Cubic Mg2Ag6B from first principles

Mg2Ag6B was derived from Mg2Pt6B (Fm-3m) by replacing Pt by Ag.

The geometry is from r2SCAN (our DFT code, 500 eV cutoff) under symmetry constraints. Values from the hybrid HSE06 (our DFT code) and PBEsol (our DFT code) follow a separate relaxation.

Computing times, on virtual CPUs of a shared AMD EPYC server
Method | k-points | One run
r2SCAN (our DFT code) | 7×7×7 | 33 s on 1 CPU
PBEsol (our DFT code) | 7×7×7 | 19 s on 1 CPU
rSCAN (VASP) | 7×7×7 | not given
HSE06 (our DFT code) | 7×7×7 | 39 s on 8 CPUs
One run is the wall time to compute the 9-atom cell from scratch, at fixed geometry with those k-points, plus any analysis of its bands, orbitals and charges, which differs between methods.

The resistivity is only the part that phonons cause in a perfect, ordered crystal, by the Boltzmann equation with harmonic phonons and no thermal expansion. In tests, half of 74 compounds measured 1.1 to 2 times r2SCAN's value, or 1.2 to 2.1 times PBEsol's, in part from their defects. A quarter measured more, carbides often several times as much, and a few about a third less than was computed. HSE06 tends to make a metal's bands too wide and its moments too large, so a GGA is often nearer to measurement. The density of states is a broadened average over interpolated bands, and can be 20% or more from the value at the Fermi level itself.

Property | r2SCAN | HSE06 | PBEsol
Formation energy (eV/atom) | 0.136 | 0.130 | 0.062
Volume per atom (Å³) | 16.78 | 17.06 | 16.34
Resistivity from phonons at 300 K (mean over directions), in μΩ cm | 18.8 | n/a | 16.2
Bulk modulus (GPa) | n/a | 85 | 102
Density of states at E_F (states/eV per atom) | 0.24 | 0.22 | 0.25
Highest phonon at Γ (cm⁻¹) | n/a | 480 | 510

It has no band gap in r2SCAN, and the states at the Fermi level are mainly Ag s, Ag p and B p. It has none in HSE06 either.

At 0 K, r2SCAN finds no imaginary vibration in a supercell of 72 atoms. In r2SCAN it is unstable against its elements.

{"space_group": "Fm-3m (No. 225)", "abc_angstrom": [8.454, 8.454, 8.454], "angles": [90, 90, 90], "sites": [["B", "4a", 0, 0, 0], ["Mg", "8c", 0.25, 0.25, 0.25], ["Ag", "24e", 0, 0, 0.2589]]}